Relaxed structures: WMo3Se2Te6

One point defect at a time was put into WMo3Se2Te6: Te-on-Se antisite (next to 1 Mo and 2 W); W-on-Mo antisite (site 2 of 3); Se-on-Te antisite (site 1 of 6). The perfect cell has 24 atoms. Its lattice was held, and the atoms relaxed.

WMo3Se2Te6 (Pm), relaxed in r2SCAN+rVV10 (VASP):
{"group": "Pm", "cell": {"a": 6.033, "b": 3.483, "c": 14.027, "beta": 90.03}, "sites": [["Mo", "1a", 0.3298, 0, 0.7534], ["Mo", "1a", 0.6582, 0, 0.2525], ["Mo", "1b", 0.8427, 0.5, 0.7528], ["Se", "1a", 0.3302, 0, 0.3669], ["Se", "1b", 0.1696, 0.5, 0.867], ["Te", "1a", 0.3286, 0, 0.1203], ["Te", "1a", 0.6674, 0, 0.625], ["Te", "1a", 0.6695, 0, 0.8817], ["Te", "1b", 0.1715, 0.5, 0.6204], ["Te", "1b", 0.8305, 0.5, 0.3818], ["Te", "1b", 0.8322, 0.5, 0.1246], ["W", "1b", 0.1697, 0.5, 0.2534]]}

WMo3Se2Te6 (Pm), relaxed in rev-vdW-DF2 (VASP):
{"group": "Pm", "cell": {"a": 6.016, "b": 3.475, "c": 13.896, "beta": 90.04}, "sites": [["Mo", "1a", 0.8424, 0, 0.7527], ["Mo", "1b", 0.3293, 0.5, 0.7536], ["Mo", "1b", 0.6582, 0.5, 0.2524], ["Se", "1a", 0.1692, 0, 0.8696], ["Se", "1b", 0.3311, 0.5, 0.3698], ["Te", "1a", 0.1713, 0, 0.6179], ["Te", "1a", 0.8304, 0, 0.3842], ["Te", "1a", 0.8324, 0, 0.1221], ["Te", "1b", 0.329, 0.5, 0.1176], ["Te", "1b", 0.6668, 0.5, 0.6225], ["Te", "1b", 0.6694, 0.5, 0.884], ["W", "1a", 0.1704, 0, 0.2536]]}

A neutral Te-on-Se antisite (next to 1 Mo and 2 W) in WMo3Se2Te6 (Pm), 24-atom cell, relaxed in r2SCAN+rVV10 (VASP):
24
Lattice="-6.0334 -3.4834 0.0014 6.0334 -3.4834 -0.0014 -0.0038 3.4834 14.0275" pbc="T T T"
Te 2.004 -3.483 1.644
Te -4.029 -3.483 1.652
Se -1.015 -5.223 1.854
Se -1.015 -1.744 1.854
Mo 4.051 -3.483 3.444
Mo 0.959 -5.223 3.454
Mo -1.981 -3.483 3.454
Mo 0.959 -1.744 3.454
Te 2.015 -3.483 5.249
Te 2.009 0 5.246
Te -1.023 -1.736 5.309
Te 5.01 -1.748 5.308
Te -2.01 -3.483 8.701
Te -5.02 -1.738 8.7
Te 1.013 -1.745 8.698
Se -2.007 0 8.908
W -1.018 -1.705 10.507
Mo -3.981 0 10.519
Mo 2.011 0 10.518
W -1.018 1.705 10.507
Te 1.003 -1.747 12.322
Te 4.038 0 12.321
Te 1.003 1.747 12.322
Te -2.002 0 12.387

A neutral Te-on-Se antisite (next to 1 Mo and 2 W) in WMo3Se2Te6 (Pm), 24-atom cell, relaxed in rev-vdW-DF2 (VASP):
24
Lattice="-6.0163 -3.4751 0.0021 6.0163 -3.4751 -0.0021 -0.0054 3.4751 13.8962" pbc="T T T"
Te -4.019 -3.475 1.607
Te 1.996 -3.475 1.596
Se -1.012 -5.21 1.802
Se -1.012 -1.74 1.802
Mo 0.955 -5.21 3.423
Mo -1.975 -3.475 3.421
Mo 4.039 -3.475 3.409
Mo 0.955 -1.741 3.423
Te 2.01 -3.475 5.236
Te 2.002 0 5.232
Te -1.021 -1.731 5.295
Te 4.995 -1.744 5.293
Te -2.008 -3.475 8.582
Te -5.005 -1.735 8.584
Te 1.012 -1.741 8.582
Se -2.005 0 8.783
W -1.018 -1.7 10.406
Mo -3.969 0 10.42
Mo 2.006 0 10.419
W -1.018 1.7 10.406
Te 1 -1.743 12.241
Te 4.026 0 12.243
Te 1 1.743 12.241
Te -1.998 0 12.309

A neutral W-on-Mo antisite (site 2 of 3) in WMo3Se2Te6 (Pm), 24-atom cell, relaxed in r2SCAN+rVV10 (VASP):
24
Lattice="-6.0334 -3.4834 0.0014 6.0334 -3.4834 -0.0014 -0.0038 3.4834 14.0275" pbc="T T T"
Te -4.041 -3.483 1.662
Te 1.996 -3.483 1.656
Se -1.023 -5.221 1.865
Se -1.023 -1.745 1.865
Mo 0.952 -5.219 3.47
W -1.986 -3.483 3.455
Mo 4.039 -3.483 3.461
Mo 0.952 -1.748 3.47
Te 2.007 -3.483 5.265
Te -1.034 -1.74 5.325
Te 5 -1.743 5.324
Te 2.007 0 5.257
Te -5.015 -1.742 8.672
Te 1.019 -1.742 8.671
Se -1.996 -3.483 8.88
Se -1.997 0 8.88
W -1.028 -1.742 10.473
Mo -3.976 0 10.486
Mo 2.058 0 10.485
W -1.028 1.742 10.473
Te 1.007 -1.742 12.278
Te -1.988 0 12.34
Te 4.046 0 12.338
Te 1.007 1.742 12.278

A neutral W-on-Mo antisite (site 2 of 3) in WMo3Se2Te6 (Pm), 24-atom cell, relaxed in rev-vdW-DF2 (VASP):
24
Lattice="-6.0163 -3.4751 0.0021 6.0163 -3.4751 -0.0021 -0.0054 3.4751 13.8962" pbc="T T T"
Te -4.033 -3.475 1.613
Te 1.99 -3.475 1.609
Se -1.018 -5.211 1.811
Se -1.018 -1.739 1.811
Mo 0.949 -5.207 3.438
W -1.979 -3.475 3.42
Mo 4.03 -3.475 3.426
Mo 0.949 -1.743 3.438
Te 2.001 0 5.244
Te 2.003 -3.475 5.25
Te -1.03 -1.735 5.312
Te 4.986 -1.74 5.31
Te -5 -1.737 8.559
Te 1.017 -1.738 8.557
Se -1.996 -3.475 8.758
Se -1.996 0 8.758
W -1.03 -1.737 10.372
Mo -3.965 0 10.39
Mo 2.052 0 10.387
W -1.03 1.737 10.372
Te 1.003 -1.737 12.198
Te 1.003 1.737 12.198
Te -1.984 0 12.263
Te 4.032 0 12.26

A neutral Se-on-Te antisite (site 1 of 6) in WMo3Se2Te6 (Pm), 24-atom cell, relaxed in r2SCAN+rVV10 (VASP):
24
Lattice="-6.0334 -3.4834 0.0014 6.0334 -3.4834 -0.0014 -0.0038 3.4834 14.0275" pbc="T T T"
Te -4.029 -3.484 1.677
Te 2.005 -3.483 1.676
Se -1.016 -5.225 1.882
Se -1.014 -1.742 1.887
Mo 0.957 -5.225 3.481
Mo -1.982 -3.486 3.48
Mo 4.052 -3.481 3.479
Mo 0.96 -1.742 3.488
Te 2.012 -3.489 5.28
Te -1.027 -1.742 5.341
Te 5.013 -1.742 5.346
Te 2.012 0.006 5.28
Te 1.016 -1.742 8.639
Se -2.005 -3.485 8.845
Se -5.029 -1.742 8.846
Se -2.005 0.002 8.845
W -1.034 -1.742 10.433
Mo -4.004 -0.032 10.449
Mo 2.029 0.032 10.447
W -0.997 1.742 10.432
Te 1.006 -1.742 12.23
Te -1.999 0.006 12.289
Te 4.035 -0.006 12.287
Te 0.999 1.742 12.289

A neutral Se-on-Te antisite (site 1 of 6) in WMo3Se2Te6 (Pm), 24-atom cell, relaxed in rev-vdW-DF2 (VASP):
24
Lattice="-6.0163 -3.4751 0.0021 6.0163 -3.4751 -0.0021 -0.0054 3.4751 13.8962" pbc="T T T"
Te -4.019 -3.477 1.629
Te 1.998 -3.474 1.627
Se -1.011 -5.213 1.828
Se -1.012 -1.738 1.833
Mo 0.957 -5.213 3.449
Mo -1.976 -3.479 3.445
Mo 4.04 -3.471 3.443
Mo 0.957 -1.738 3.457
Te 2.007 -3.48 5.267
Te -1.03 -1.738 5.323
Te 5 -1.738 5.33
Te 2.007 0.005 5.267
Te 1.014 -1.738 8.526
Se -2.004 -3.476 8.726
Se -5.014 -1.738 8.729
Se -2.004 0.001 8.726
W -1.035 -1.738 10.334
Mo 2.024 0.032 10.35
W -0.997 1.738 10.331
Mo -3.993 -0.032 10.352
Te 1.003 -1.738 12.152
Te -1.995 0.006 12.212
Te 4.021 -0.006 12.21
Te 0.995 1.738 12.209
